Relaxed structures: Ta4Ru5Al

In Ta4Ru5Al, every Ta atom was replaced by Mo or W. Each began in the structure of Ta4Ru5Al, and the atoms and the lattice relaxed within its symmetry.

Ta4Ru5Al (P4/mmm), unstable to distortion according to a learned potential, relaxed in PBEsol (VASP):
{"group": "P4/mmm", "cell": {"a": 3.053, "c": 16.154}, "sites": [["Al", "1b", 0, 0, 0.5], ["Ru", "1c", 0.5, 0.5, 0], ["Ru", "2h", 0.5, 0.5, 0.2113], ["Ru", "2h", 0.5, 0.5, 0.407], ["Ta", "2g", 0, 0, 0.1044], ["Ta", "2g", 0, 0, 0.3102]]}

Ta4Ru5Al (P4/mmm), unstable to distortion according to a learned potential, relaxed in BEEF-vdW (VASP):
{"group": "P4/mmm", "cell": {"a": 3.09, "c": 16.351}, "sites": [["Al", "1b", 0, 0, 0.5], ["Ru", "1c", 0.5, 0.5, 0], ["Ru", "2h", 0.5, 0.5, 0.2118], ["Ru", "2h", 0.5, 0.5, 0.4073], ["Ta", "2g", 0, 0, 0.1045], ["Ta", "2g", 0, 0, 0.3106]]}

Mo4Ru5Al (P4/mmm), relaxed in PBEsol (VASP):
{"group": "P4/mmm", "cell": {"a": 2.798, "c": 18.057}, "sites": [["Al", "1b", 0, 0, 0.5], ["Mo", "2g", 0, 0, 0.103], ["Mo", "2g", 0, 0, 0.311], ["Ru", "1c", 0.5, 0.5, 0], ["Ru", "2h", 0.5, 0.5, 0.2058], ["Ru", "2h", 0.5, 0.5, 0.4089]]}

Mo4Ru5Al (P4/mmm), relaxed in BEEF-vdW (VASP):
{"group": "P4/mmm", "cell": {"a": 2.84, "c": 18.185}, "sites": [["Al", "1b", 0, 0, 0.5], ["Mo", "2g", 0, 0, 0.1032], ["Mo", "2g", 0, 0, 0.3116], ["Ru", "1c", 0.5, 0.5, 0], ["Ru", "2h", 0.5, 0.5, 0.2064], ["Ru", "2h", 0.5, 0.5, 0.4096]]}

W4Ru5Al (P4/mmm), held on the lattice of Ta4Ru5Al, relaxed in r2SCAN (VASP):
{"group": "P4/mmm", "cell": {"a": 3.067, "c": 16.281}, "sites": [["Al", "1b", 0, 0, 0.5], ["Ru", "1c", 0.5, 0.5, 0], ["Ru", "2h", 0.5, 0.5, 0.2083], ["Ru", "2h", 0.5, 0.5, 0.4086], ["W", "2g", 0, 0, 0.1044], ["W", "2g", 0, 0, 0.3123]]}
